Relaxed structures: RbKAlF5

One point defect at a time was put into RbKAlF5: Al vacancy; K vacancy; Rb interstitial. The perfect cell has 32 atoms. Its lattice was held, and the atoms relaxed.

RbKAlF5 (Pmmm), relaxed in PBEsol:
{"group": "Pmmm", "cell": {"a": 3.732, "b": 5.894, "c": 6.2}, "sites": [["Al", "1d", 0.5, 0, 0.5], ["F", "1c", 0, 0, 0.5], ["F", "4v", 0.5, 0.2162, 0.296], ["K", "1g", 0, 0.5, 0.5], ["Rb", "1a", 0, 0, 0]]}

RbKAlF5 (Pmmm), relaxed in r2SCAN+rVV10:
{"group": "Pmmm", "cell": {"a": 3.708, "b": 5.81, "c": 6.158}, "sites": [["Al", "1d", 0.5, 0, 0.5], ["F", "1c", 0, 0, 0.5], ["F", "4v", 0.5, 0.2183, 0.2956], ["K", "1g", 0, 0.5, 0.5], ["Rb", "1a", 0, 0, 0]]}

A neutral Al vacancy in RbKAlF5 (Pmmm), 32-atom cell, spin-polarized, relaxed in r2SCAN:
{"group": "Fmmm", "cell": {"a": 11.756, "b": 12.449, "c": 14.877}, "sites": [["Al", "4b", 0, 0, 0.5], ["Al", "8i", 0, 0, 0.2499], ["F", "8i", 0, 0, 0.1286], ["F", "8i", 0, 0, 0.3757], ["F", "16o", 0.1079, 0.102, 0.5], ["F", "16o", 0.1345, 0.1177, 0], ["F", "32p", 0.1085, 0.1019, 0.2524], ["K", "16n", 0.2465, 0, 0.1269], ["Rb", "16m", 0, 0.2456, 0.1255]]}

A neutral Al vacancy in RbKAlF5 (Pmmm), 32-atom cell, spin-polarized, relaxed in PBEsol:
{"group": "Fmmm", "cell": {"a": 11.787, "b": 12.4, "c": 14.929}, "sites": [["Al", "4b", 0, 0, 0.5], ["Al", "8i", 0, 0, 0.2522], ["F", "8i", 0, 0, 0.1316], ["F", "8i", 0, 0, 0.3766], ["F", "16o", 0.107, 0.1029, 0.5], ["F", "16o", 0.1415, 0.1253, 0], ["F", "32p", 0.1085, 0.1026, 0.2543], ["K", "16n", 0.2414, 0, 0.1231], ["Rb", "16m", 0, 0.241, 0.1226]]}

A neutral Al vacancy in RbKAlF5 (Pmmm), 32-atom cell, spin-polarized, relaxed in r2SCAN+rVV10:
{"group": "Fmmm", "cell": {"a": 11.621, "b": 12.315, "c": 14.83}, "sites": [["Al", "4b", 0, 0, 0.5], ["Al", "8i", 0, 0, 0.2496], ["F", "8i", 0, 0, 0.1282], ["F", "8i", 0, 0, 0.3757], ["F", "16o", 0.1092, 0.1031, 0.5], ["F", "16o", 0.1338, 0.1149, 0], ["F", "32p", 0.1096, 0.1029, 0.2524], ["K", "16n", 0.247, 0, 0.1272], ["Rb", "16m", 0, 0.2451, 0.1252]]}

A neutral K vacancy in RbKAlF5 (Pmmm), 32-atom cell, spin-polarized, relaxed in r2SCAN:
{"group": "Fmmm", "cell": {"a": 11.756, "b": 12.449, "c": 14.877}, "sites": [["Al", "16n", 0.2473, 0, 0.3755], ["F", "8d", 0.25, 0, 0.25], ["F", "8g", 0.2414, 0, 0.5], ["F", "32p", 0.1379, 0.1006, 0.3733], ["F", "32p", 0.149, 0.1032, 0.1263], ["K", "4b", 0, 0, 0.5], ["K", "8i", 0, 0, 0.2374], ["Rb", "8e", 0.25, 0.25, 0], ["Rb", "8f", 0.25, 0.25, 0.25]]}

A neutral K vacancy in RbKAlF5 (Pmmm), 32-atom cell, spin-polarized, relaxed in PBEsol:
{"group": "Fmmm", "cell": {"a": 11.787, "b": 12.4, "c": 14.929}, "sites": [["Al", "16n", 0.2474, 0, 0.3755], ["F", "8d", 0.25, 0, 0.25], ["F", "8g", 0.2421, 0, 0.5], ["F", "32p", 0.1381, 0.1014, 0.3735], ["F", "32p", 0.1488, 0.1041, 0.1266], ["K", "4b", 0, 0, 0.5], ["K", "8i", 0, 0, 0.2359], ["Rb", "8e", 0.25, 0.25, 0], ["Rb", "8f", 0.25, 0.25, 0.25]]}

A neutral K vacancy in RbKAlF5 (Pmmm), 32-atom cell, spin-polarized, relaxed in r2SCAN+rVV10:
{"group": "Fmmm", "cell": {"a": 11.621, "b": 12.315, "c": 14.83}, "sites": [["Al", "16n", 0.2483, 0, 0.3756], ["F", "8d", 0.25, 0, 0.25], ["F", "8g", 0.243, 0, 0.5], ["F", "32p", 0.1376, 0.1015, 0.3737], ["F", "32p", 0.1468, 0.1042, 0.1266], ["K", "4b", 0, 0, 0.5], ["K", "8i", 0, 0, 0.2395], ["Rb", "8e", 0.25, 0.25, 0], ["Rb", "8f", 0.25, 0.25, 0.25]]}

A neutral Rb interstitial in RbKAlF5 (Pmmm), 32-atom cell, relaxed in r2SCAN:
33
Lattice="0 5.8781 6.2246 0 -5.8781 6.2246 7.4384 -5.8781 0" pbc="T T T"
F 5.601 -4.607 1.882
F 1.824 -1.311 1.89
K 3.725 -2.955 2.825
Al 5.562 -5.894 3.108
F 7.431 -5.895 3.109
K 7.423 -2.956 3.11
Al 1.857 -0.017 3.108
F 3.708 -0.016 3.108
F 5.601 -7.182 4.335
F 1.825 1.278 4.326
F 1.914 -4.645 4.411
F 5.499 -4.639 4.4
F 1.916 -1.267 4.411
F 5.499 -1.272 4.398
Rb 3.718 -6.415 6.22
Rb 7.422 -5.861 6.22
Rb 3.541 -2.954 6.22
Rb 7.42 -0.053 6.22
Rb 3.719 0.505 6.22
F 1.914 -4.645 8.029
F 5.499 -4.639 8.041
F 1.916 -1.267 8.03
F 5.499 -1.272 8.042
F 5.601 -7.182 8.105
F 1.825 1.278 8.114
Al 5.562 -5.894 9.332
F 7.431 -5.895 9.332
K 7.423 -2.956 9.331
Al 1.857 -0.017 9.332
F 3.708 -0.016 9.333
K 3.725 -2.955 9.615
F 5.601 -4.607 10.559
F 1.824 -1.311 10.551

A neutral Rb interstitial in RbKAlF5 (Pmmm), 32-atom cell, relaxed in PBEsol:
33
Lattice="0 5.8936 6.1998 0 -5.8936 6.1998 7.4645 -5.8936 0" pbc="T T T"
F 5.629 -4.62 1.852
F 1.845 -1.321 1.873
K 3.772 -2.963 2.809
Al 5.592 -5.91 3.095
K 7.444 -2.962 3.11
F 0.003 -0.014 3.097
Al 1.87 -0.016 3.097
F 3.727 -0.019 3.099
F 5.629 -7.2 4.339
F 1.847 1.289 4.321
F 1.912 -4.658 4.406
F 5.536 -4.647 4.38
F 1.907 -1.268 4.409
F 5.543 -1.28 4.38
Rb 3.752 -6.422 6.195
Rb 7.437 -5.824 6.195
Rb 3.272 -2.965 6.195
Rb 7.441 -0.106 6.195
Rb 3.753 0.492 6.195
F 1.912 -4.658 7.985
F 5.536 -4.647 8.011
F 1.907 -1.268 7.982
F 5.543 -1.28 8.011
F 5.629 -7.2 8.052
F 1.847 1.289 8.07
Al 5.592 -5.91 9.295
K 7.444 -2.962 9.281
F 0.003 -0.014 9.294
Al 1.87 -0.016 9.294
F 3.727 -0.019 9.292
K 3.772 -2.963 9.582
F 5.629 -4.62 10.538
F 1.845 -1.321 10.518
